Relaxed structures: Si6GeC5

A uniaxial stress strained Si6GeC5 along [11-20]. Positive strain is tensile. Indices refer to the conventional cell of the ordered crystal (P31m). The atoms and the rest of the lattice relaxed, so that the only stress is the imposed one.

Si6GeC5 (P31m), -3% uniaxial strain along [11-20], relaxed in r2SCAN (VASP):
{"group": "Cm", "cell": {"a": 5.389, "b": 9.691, "c": 5.286, "beta": 90.03}, "sites": [["C", "2a", 0.1851, 0.5, 0.6245], ["C", "4b", 0.1617, 0.1745, 0.6251], ["C", "4b", 0.33, 0.3337, 0.1242], ["Ge", "2a", 0.3287, 0, 0.1299], ["Si", "2a", 0.2157, 0.5, 0.9863], ["Si", "2a", 0.3336, 0, 0.557], ["Si", "4b", 0.1432, 0.191, 0.9862], ["Si", "4b", 0.3335, 0.3335, 0.4906]]}

Si6GeC5 (P31m), -3% uniaxial strain along [11-20], relaxed in PBE (VASP):
{"group": "Cm", "cell": {"a": 5.416, "b": 9.747, "c": 5.315, "beta": 90.03}, "sites": [["C", "2a", 0.1854, 0.5, 0.6242], ["C", "4b", 0.1618, 0.1746, 0.6249], ["C", "4b", 0.3298, 0.3338, 0.1245], ["Ge", "2a", 0.3285, 0, 0.1301], ["Si", "2a", 0.217, 0.5, 0.9858], ["Si", "2a", 0.3335, 0, 0.5592], ["Si", "4b", 0.1426, 0.1916, 0.9857], ["Si", "4b", 0.3335, 0.3335, 0.4902]]}

Si6GeC5 (P31m), -1.5% uniaxial strain along [11-20], relaxed in r2SCAN (VASP):
{"group": "Cm", "cell": {"a": 5.473, "b": 9.656, "c": 5.282, "beta": 90.02}, "sites": [["C", "2a", 0.1837, 0.5, 0.6245], ["C", "4b", 0.1602, 0.1746, 0.6248], ["C", "4b", 0.3318, 0.3335, 0.1237], ["Ge", "2a", 0.331, 0, 0.1293], ["Si", "2a", 0.2151, 0.5, 0.9868], ["Si", "2a", 0.3336, 0, 0.557], ["Si", "4b", 0.1429, 0.1909, 0.9867], ["Si", "4b", 0.3335, 0.3334, 0.4909]]}

Si6GeC5 (P31m), -1.5% uniaxial strain along [11-20], relaxed in PBE (VASP):
{"group": "Cm", "cell": {"a": 5.5, "b": 9.71, "c": 5.31, "beta": 90.02}, "sites": [["C", "2a", 0.1839, 0.5, 0.6242], ["C", "4b", 0.1602, 0.1746, 0.6246], ["C", "4b", 0.3316, 0.3335, 0.124], ["Ge", "2a", 0.3309, 0, 0.1294], ["Si", "2a", 0.2164, 0.5, 0.9863], ["Si", "2a", 0.3335, 0, 0.5591], ["Si", "4b", 0.1423, 0.1915, 0.9863], ["Si", "4b", 0.3335, 0.3334, 0.4906]]}

Si6GeC5 (P31m), +1.5% uniaxial strain along [11-20], relaxed in r2SCAN (VASP):
{"group": "Cm", "cell": {"a": 5.639, "b": 9.596, "c": 5.271, "beta": 90.02}, "sites": [["C", "2a", 0.3183, 0, 0.6246], ["C", "4b", 0.1653, 0.1668, 0.1228], ["C", "4b", 0.3425, 0.3253, 0.6243], ["Ge", "2a", 0.1646, 0.5, 0.1278], ["Si", "2a", 0.1671, 0.5, 0.5571], ["Si", "2a", 0.2854, 0, 0.9877], ["Si", "4b", 0.1669, 0.1667, 0.4915], ["Si", "4b", 0.3577, 0.3094, 0.9878]]}

Si6GeC5 (P31m), +1.5% uniaxial strain along [11-20], relaxed in PBE (VASP):
{"group": "Cm", "cell": {"a": 5.667, "b": 9.647, "c": 5.298, "beta": 90.02}, "sites": [["C", "2a", 0.3182, 0, 0.6243], ["C", "4b", 0.1653, 0.1668, 0.123], ["C", "4b", 0.3426, 0.3253, 0.624], ["Ge", "2a", 0.1646, 0.5, 0.1279], ["Si", "2a", 0.167, 0.5, 0.5592], ["Si", "2a", 0.2843, 0, 0.9873], ["Si", "4b", 0.1669, 0.1667, 0.4912], ["Si", "4b", 0.3582, 0.3088, 0.9874]]}

Si6GeC5 (P31m), +3% uniaxial strain along [11-20], relaxed in r2SCAN (VASP):
{"group": "Cm", "cell": {"a": 5.723, "b": 9.571, "c": 5.264, "beta": 90.06}, "sites": [["C", "2a", 0.3187, 0, 0.6246], ["C", "4b", 0.1641, 0.167, 0.1224], ["C", "4b", 0.3436, 0.3252, 0.6241], ["Ge", "2a", 0.1627, 0.5, 0.1271], ["Si", "2a", 0.1677, 0.5, 0.5572], ["Si", "2a", 0.2856, 0, 0.9882], ["Si", "4b", 0.1671, 0.1668, 0.4917], ["Si", "4b", 0.3579, 0.3095, 0.9883]]}

Si6GeC5 (P31m), +3% uniaxial strain along [11-20], relaxed in PBE (VASP):
{"group": "Cm", "cell": {"a": 5.751, "b": 9.621, "c": 5.291, "beta": 90.05}, "sites": [["C", "2a", 0.3188, 0, 0.6243], ["C", "4b", 0.164, 0.167, 0.1226], ["C", "4b", 0.3437, 0.3252, 0.6238], ["Ge", "2a", 0.1625, 0.5, 0.1272], ["Si", "2a", 0.1677, 0.5, 0.5591], ["Si", "2a", 0.2844, 0, 0.9877], ["Si", "4b", 0.1672, 0.1668, 0.4914], ["Si", "4b", 0.3584, 0.309, 0.988]]}

Si6GeC5 (P31m), +3% uniaxial strain along [11-20], other dimensions held, relaxed in r2SCAN (VASP):
{"group": "Cm", "cell": {"a": 5.723, "b": 9.623, "c": 5.276, "beta": 90.0}, "sites": [["C", "2a", 0.3183, 0, 0.6247], ["C", "4b", 0.1645, 0.1669, 0.1223], ["C", "4b", 0.3432, 0.3252, 0.6242], ["Ge", "2a", 0.1633, 0.5, 0.1269], ["Si", "2a", 0.1676, 0.5, 0.5568], ["Si", "2a", 0.2857, 0, 0.9883], ["Si", "4b", 0.1671, 0.1668, 0.4918], ["Si", "4b", 0.3577, 0.3096, 0.9884]]}

Si6GeC5 (P31m), +3% uniaxial strain along [11-20], other dimensions held, relaxed in PBE (VASP):
{"group": "Cm", "cell": {"a": 5.751, "b": 9.671, "c": 5.303, "beta": 90.0}, "sites": [["C", "2a", 0.3185, 0, 0.6244], ["C", "4b", 0.1644, 0.167, 0.1225], ["C", "4b", 0.3434, 0.3252, 0.6239], ["Ge", "2a", 0.1631, 0.5, 0.127], ["Si", "2a", 0.1676, 0.5, 0.5588], ["Si", "2a", 0.2845, 0, 0.9879], ["Si", "4b", 0.1671, 0.1668, 0.4915], ["Si", "4b", 0.3583, 0.309, 0.988]]}
